Relaxed structures: Cd2HgZnS4

A uniaxial stress strained Cd2HgZnS4 along [1-100]. Positive strain is tensile. Indices refer to the conventional cell of the ordered crystal (R3m). The atoms and the rest of the lattice relaxed, so that the only stress is the imposed one.

Cd2HgZnS4 (R3m), relaxed in vdW-DF-C09 (SIESTA):
{"group": "R3m", "cell": {"a": 4.062, "c": 40.098}, "sites": [["Cd", "3a", 0, 0, 0.4992], ["Cd", "3a", 0, 0, 0.7467], ["Hg", "3a", 0, 0, 0.2521], ["S", "3a", 0, 0, 0.1887], ["S", "3a", 0, 0, 0.4363], ["S", "3a", 0, 0, 0.6835], ["S", "3a", 0, 0, 0.9426], ["Zn", "3a", 0, 0, 0.0009]]}

Cd2HgZnS4 (R3m), +1% uniaxial strain along [1-100], relaxed in HSE06 (our DFT code):
{"group": "Cm", "cell": {"a": 7.141, "b": 4.063, "c": 13.57, "beta": 99.73}, "sites": [["Cd", "2a", 0.001, 0.5, 0.5009], ["Cd", "2a", 0.2538, 0, 0.759], ["Hg", "2a", 0.2495, 0.5, 0.2433], ["S", "2a", 0.0577, 0, 0.174], ["S", "2a", 0.063, 0.5, 0.6908], ["S", "2a", 0.3104, 0.5, 0.4336], ["S", "2a", 0.3157, 0, 0.9494], ["Zn", "2a", 0.4991, 0.5, 0.999]]}

Cd2HgZnS4 (R3m), +1% uniaxial strain along [1-100], relaxed in PBEsol (our DFT code):
{"group": "Cm", "cell": {"a": 7.063, "b": 4.018, "c": 13.44, "beta": 99.7}, "sites": [["Cd", "2a", 0.0011, 0.5, 0.5014], ["Cd", "2a", 0.254, 0, 0.7598], ["Hg", "2a", 0.2497, 0.5, 0.2433], ["S", "2a", 0.0574, 0, 0.1727], ["S", "2a", 0.063, 0.5, 0.6911], ["S", "2a", 0.3103, 0.5, 0.4336], ["S", "2a", 0.3157, 0, 0.95], ["Zn", "2a", 0.4988, 0.5, 0.9981]]}

Cd2HgZnS4 (R3m), +1% uniaxial strain along [1-100], relaxed in r2SCAN (our DFT code):
{"group": "Cm", "cell": {"a": 7.118, "b": 4.049, "c": 13.569, "beta": 99.68}, "sites": [["Cd", "2a", 0.001, 0.5, 0.5014], ["Cd", "2a", 0.2541, 0, 0.7599], ["Hg", "2a", 0.25, 0.5, 0.2434], ["S", "2a", 0.0574, 0, 0.1722], ["S", "2a", 0.0629, 0.5, 0.6909], ["S", "2a", 0.3101, 0.5, 0.4335], ["S", "2a", 0.3157, 0, 0.95], ["Zn", "2a", 0.4988, 0.5, 0.9986]]}

Cd2HgZnS4 (R3m), +1% uniaxial strain along [1-100], relaxed in vdW-DF-C09 (SIESTA):
{"group": "Cm", "cell": {"a": 7.106, "b": 4.042, "c": 13.525, "beta": 99.69}, "sites": [["Cd", "2a", 0.0012, 0.5, 0.5019], ["Cd", "2a", 0.2542, 0, 0.7597], ["Hg", "2a", 0.2499, 0.5, 0.2432], ["S", "2a", 0.0575, 0, 0.1726], ["S", "2a", 0.0632, 0.5, 0.6914], ["S", "2a", 0.3105, 0.5, 0.4342], ["S", "2a", 0.3151, 0, 0.9497], ["Zn", "2a", 0.4984, 0.5, 0.9972]]}

Cd2HgZnS4 (R3m), +2% uniaxial strain along [1-100], relaxed in HSE06 (our DFT code):
{"group": "Cm", "cell": {"a": 7.212, "b": 4.045, "c": 13.53, "beta": 99.51}, "sites": [["Cd", "2a", 0.0016, 0.5, 0.5006], ["Cd", "2a", 0.2545, 0, 0.7587], ["Hg", "2a", 0.2509, 0.5, 0.243], ["S", "2a", 0.0575, 0, 0.1744], ["S", "2a", 0.0625, 0.5, 0.691], ["S", "2a", 0.3098, 0.5, 0.4338], ["S", "2a", 0.315, 0, 0.9496], ["Zn", "2a", 0.4983, 0.5, 0.9989]]}

Cd2HgZnS4 (R3m), +2% uniaxial strain along [1-100], relaxed in PBEsol (our DFT code):
{"group": "Cm", "cell": {"a": 7.133, "b": 4.0, "c": 13.398, "beta": 99.45}, "sites": [["Cd", "2a", 0.0017, 0.5, 0.5011], ["Cd", "2a", 0.2546, 0, 0.7594], ["Hg", "2a", 0.2513, 0.5, 0.243], ["S", "2a", 0.0573, 0, 0.173], ["S", "2a", 0.0624, 0.5, 0.6913], ["S", "2a", 0.3097, 0.5, 0.4339], ["S", "2a", 0.3149, 0, 0.9503], ["Zn", "2a", 0.4981, 0.5, 0.998]]}

Cd2HgZnS4 (R3m), +2% uniaxial strain along [1-100], relaxed in r2SCAN (our DFT code):
{"group": "Cm", "cell": {"a": 7.189, "b": 4.031, "c": 13.527, "beta": 99.45}, "sites": [["Cd", "2a", 0.0014, 0.5, 0.5011], ["Cd", "2a", 0.2547, 0, 0.7596], ["Hg", "2a", 0.2521, 0.5, 0.243], ["S", "2a", 0.0574, 0, 0.1725], ["S", "2a", 0.0623, 0.5, 0.6912], ["S", "2a", 0.3093, 0.5, 0.4338], ["S", "2a", 0.3149, 0, 0.9503], ["Zn", "2a", 0.4979, 0.5, 0.9985]]}

Cd2HgZnS4 (R3m), +2% uniaxial strain along [1-100], relaxed in vdW-DF-C09 (SIESTA):
{"group": "Cm", "cell": {"a": 7.176, "b": 4.023, "c": 13.481, "beta": 99.45}, "sites": [["Cd", "2a", 0.0014, 0.5, 0.5016], ["Cd", "2a", 0.2547, 0, 0.7594], ["Hg", "2a", 0.2518, 0.5, 0.2429], ["S", "2a", 0.0576, 0, 0.173], ["S", "2a", 0.0624, 0.5, 0.6916], ["S", "2a", 0.3094, 0.5, 0.4345], ["S", "2a", 0.3144, 0, 0.95], ["Zn", "2a", 0.4984, 0.5, 0.9971]]}

Cd2HgZnS4 (R3m), +3% uniaxial strain along [1-100], relaxed in HSE06 (our DFT code):
{"group": "Cm", "cell": {"a": 7.283, "b": 4.028, "c": 13.491, "beta": 99.31}, "sites": [["Cd", "2a", 0.0022, 0.5, 0.5003], ["Cd", "2a", 0.2552, 0, 0.7583], ["Hg", "2a", 0.2524, 0.5, 0.2426], ["S", "2a", 0.0573, 0, 0.1747], ["S", "2a", 0.0621, 0.5, 0.6913], ["S", "2a", 0.3092, 0.5, 0.4341], ["S", "2a", 0.3143, 0, 0.9498], ["Zn", "2a", 0.4973, 0.5, 0.9989]]}

Cd2HgZnS4 (R3m), +3% uniaxial strain along [1-100], relaxed in PBEsol (our DFT code):
{"group": "Cm", "cell": {"a": 7.203, "b": 3.982, "c": 13.357, "beta": 99.23}, "sites": [["Cd", "2a", 0.0022, 0.5, 0.5008], ["Cd", "2a", 0.2553, 0, 0.7591], ["Hg", "2a", 0.253, 0.5, 0.2426], ["S", "2a", 0.0573, 0, 0.1733], ["S", "2a", 0.0619, 0.5, 0.6916], ["S", "2a", 0.309, 0.5, 0.4342], ["S", "2a", 0.3141, 0, 0.9505], ["Zn", "2a", 0.4973, 0.5, 0.998]]}

Cd2HgZnS4 (R3m), +3% uniaxial strain along [1-100], relaxed in r2SCAN (our DFT code):
{"group": "Cm", "cell": {"a": 7.259, "b": 4.013, "c": 13.485, "beta": 99.24}, "sites": [["Cd", "2a", 0.0018, 0.5, 0.5008], ["Cd", "2a", 0.2554, 0, 0.7592], ["Hg", "2a", 0.2539, 0.5, 0.2426], ["S", "2a", 0.0575, 0, 0.1729], ["S", "2a", 0.0618, 0.5, 0.6914], ["S", "2a", 0.3085, 0.5, 0.4341], ["S", "2a", 0.3142, 0, 0.9505], ["Zn", "2a", 0.4969, 0.5, 0.9984]]}

Cd2HgZnS4 (R3m), +3% uniaxial strain along [1-100], relaxed in vdW-DF-C09 (SIESTA):
{"group": "Cm", "cell": {"a": 7.247, "b": 4.002, "c": 13.435, "beta": 99.18}, "sites": [["Cd", "2a", 0.0019, 0.5, 0.5013], ["Cd", "2a", 0.2552, 0, 0.759], ["Hg", "2a", 0.2536, 0.5, 0.2425], ["S", "2a", 0.0576, 0, 0.1733], ["S", "2a", 0.0617, 0.5, 0.6919], ["S", "2a", 0.3087, 0.5, 0.4348], ["S", "2a", 0.3135, 0, 0.9502], ["Zn", "2a", 0.4978, 0.5, 0.997]]}

Cd2HgZnS4 (R3m), +3% uniaxial strain along [1-100], other dimensions held, relaxed in HSE06 (our DFT code):
{"group": "Cm", "cell": {"a": 7.283, "b": 4.082, "c": 13.622, "beta": 100.27}, "sites": [["Cd", "2a", 0.0025, 0.5, 0.5002], ["Cd", "2a", 0.2546, 0, 0.7581], ["Hg", "2a", 0.2525, 0.5, 0.2427], ["S", "2a", 0.0579, 0, 0.1749], ["S", "2a", 0.0617, 0.5, 0.6911], ["S", "2a", 0.3098, 0.5, 0.4341], ["S", "2a", 0.314, 0, 0.9495], ["Zn", "2a", 0.4971, 0.5, 0.9993]]}

Cd2HgZnS4 (R3m), +3% uniaxial strain along [1-100], other dimensions held, relaxed in PBEsol (our DFT code):
{"group": "Cm", "cell": {"a": 7.202, "b": 4.037, "c": 13.493, "beta": 100.25}, "sites": [["Cd", "2a", 0.0026, 0.5, 0.5007], ["Cd", "2a", 0.2545, 0, 0.7588], ["Hg", "2a", 0.2532, 0.5, 0.2427], ["S", "2a", 0.0579, 0, 0.1736], ["S", "2a", 0.0612, 0.5, 0.6914], ["S", "2a", 0.3095, 0.5, 0.4341], ["S", "2a", 0.3138, 0, 0.9501], ["Zn", "2a", 0.4972, 0.5, 0.9985]]}

Cd2HgZnS4 (R3m), +3% uniaxial strain along [1-100], other dimensions held, relaxed in r2SCAN (our DFT code):
{"group": "Cm", "cell": {"a": 7.259, "b": 4.069, "c": 13.623, "beta": 100.23}, "sites": [["Cd", "2a", 0.0021, 0.5, 0.5007], ["Cd", "2a", 0.2546, 0, 0.759], ["Hg", "2a", 0.2544, 0.5, 0.2427], ["S", "2a", 0.0583, 0, 0.1731], ["S", "2a", 0.0612, 0.5, 0.6913], ["S", "2a", 0.309, 0.5, 0.4341], ["S", "2a", 0.3138, 0, 0.9501], ["Zn", "2a", 0.4967, 0.5, 0.9989]]}

Cd2HgZnS4 (R3m), +3% uniaxial strain along [1-100], other dimensions held, relaxed in vdW-DF-C09 (SIESTA):
{"group": "Cm", "cell": {"a": 7.247, "b": 4.062, "c": 13.58, "beta": 100.25}, "sites": [["Cd", "2a", 0.0015, 0.5, 0.5012], ["Cd", "2a", 0.2549, 0, 0.7587], ["Hg", "2a", 0.2544, 0.5, 0.2426], ["S", "2a", 0.0587, 0, 0.1738], ["S", "2a", 0.0615, 0.5, 0.6917], ["S", "2a", 0.3084, 0.5, 0.4348], ["S", "2a", 0.3132, 0, 0.9498], ["Zn", "2a", 0.4973, 0.5, 0.9975]]}
